Gd3CuSi2 (Pnma)

The starting structure is that of Sm3NiSi2 (Pnma), with Sm replaced by Gd, and Ni replaced by Cu.

Method
VASP relaxed the atoms and the lattice in PBE+U, with PBE PAW potentials (Si, Cu, Gd), a 520 eV cutoff, Gaussian smearing of 0.1 eV, U = 6 eV on Gd f and 2×6×2 k-points along the computed cell's own vectors. The spins are collinear and spin–orbit coupling is left out, so no moment has an orbital part. An atom's moment is the part within a sphere round it, so the atoms' moments needn't add up to the cell's.

Computing times, on virtual CPUs of a shared Intel Xeon server
Method | k-points | Work | Runs | Total CPU time
PBE+U (VASP) | 2×6×2 | 1 cell of 24 atoms, relaxed | 3 | 76 h
A total includes any relaxation, mostly from another method's geometry, and further runs for band edges, spin states, other properties or references, whose cells and meshes can differ.

The PBE+U formation energy is against the pure elements, each relaxed by the same method, and has no fitted corrections. In a test on known compounds, such values lay typically 0.05 eV per atom from measured enthalpies, and over 0.18 in one case of ten. It doesn't show whether the crystal is stable against other compounds.

Structure
The crystal is orthorhombic, Pnma (No. 62), with a = 11.553 Å, b = 4.176 Å, c = 11.458 Å. These and the sites are of the conventional cell, and the computed one has 24 atoms.

Element | Site | Position | Spin moment in PBE+U (μB)
Si | 4c | 0.3074, 1/4, 0.4949 | −0.06
Si | 4c | 0.0271, 3/4, 0.3196 | −0.06
Cu | 4c | 0.1283, 1/4, 0.3722 | 0.04
Gd | 4c | 0.0548, 1/4, 0.1229 | 7.06
Gd | 4c | 0.3747, 1/4, 0.0645 | 7.02
Gd | 4c | 0.2060, 1/4, 0.8058 | 7.07

Results
Property | Method and value
Net spin moment of the 24-atom cell | PBE+U gives 92.07 μB
Formation energy | PBE+U gives −0.629 eV/atom
Volume | PBE+U gives 23.03 Å³ per atom

In PBE+U the state given has parallel spins, and no gap or one of under 0.1 eV. Its spins started with sizes of 7 μB on Gd. The crystal was relaxed from a start with parallel spins. No other order was tried, so the true one is left open. The relaxation kept the symmetry of the atoms and their starting spins. Any distortions of under 0.02 Å were then averaged out.